Computed properties of KNaPbHgCl6 (R3)

This crystal was modelled from K2PbHgCl6 (R3) by replacing 50% of the K by Na in an ordered pattern.

Our DFT code relaxed the cell in r2SCAN, with our DFT code's soft PAW datasets, plane waves to 500 eV, Gaussian smearing of 0.02 eV. A copy was also relaxed with the hybrid HSE06 (VASP) and PBEsol (our DFT code).

Computing times, on virtual CPUs of a shared AMD EPYC server
Method | k-points | One run
r2SCAN (our DFT code) | 4×4×4 | 1.7 min on 1 CPU
PBEsol (our DFT code) | 4×4×4 | 54 s on 1 CPU
LAK (VASP) | 4×4×4 | not given
DD-r2SCANH (VASP) | 2×2×2 | not given
HSE06 (VASP) | 2×2×2 | not given
One run is the wall time to compute the 10-atom cell from scratch, at fixed geometry with those k-points, plus any analysis of its bands, orbitals and charges, which differs between methods. One run of DD-r2SCANH (VASP) leaves out the run for its permittivity. Semilocal runs correct the energies, forces and stresses of HSE06 (VASP) for a coarse k-mesh, and a single run's time leaves them out.

Spin-orbit coupling is left out of the properties listed below, though the crystal holds Hg and Pb. The HSE06 k-mesh is coarse, which can put its gap about 0.05 eV off.

{"space_group": "R3 (No. 146, hexagonal axes)", "abc_angstrom": [7.243, 7.243, 19.19], "angles": [90, 90, 120], "sites": [["Cl", "9b", 0.324, 0.0616, 0.1189], ["Cl", "9b", 0.3265, 0.3638, 0.2932], ["Na", "3a", 0, 0, 0.0194], ["K", "3a", 0, 0, 0.5036], ["Hg", "3a", 0, 0, 0.7137], ["Pb", "3a", 0, 0, 0.2221]]}

Property | r2SCAN | HSE06 | PBEsol
Band gap (eV) | 2.50 | 3.12 | 2.03
Formation energy (eV/atom) | −1.498 | −1.348 | −1.315
Volume per atom (Å³) | 29.06 | 29.49 | 28.46
Mean static permittivity | 12.8 | n/a | 12.9
Bulk modulus (GPa) | n/a | n/a | 27
Harmonic-mean electron mass (m_e) | 0.699 | 0.622 | 0.638

In r2SCAN the gap is indirect; the valence edge is mainly Cl p; the conduction edge is mainly Hg s and Cl p. The hybrid DD-r2SCANH in the program VASP disagrees on the band gap, giving 4.35 eV.

At 0 K, r2SCAN finds no imaginary vibration at the zone centre, though the machine-learned potential PET-MAD-S 1.6 finds a vibration that is very soft or unstable. Its r2SCAN energy of mixing from K2PbHgCl6 and Na2PbHgCl6 in the R3 structure is +6 meV/atom.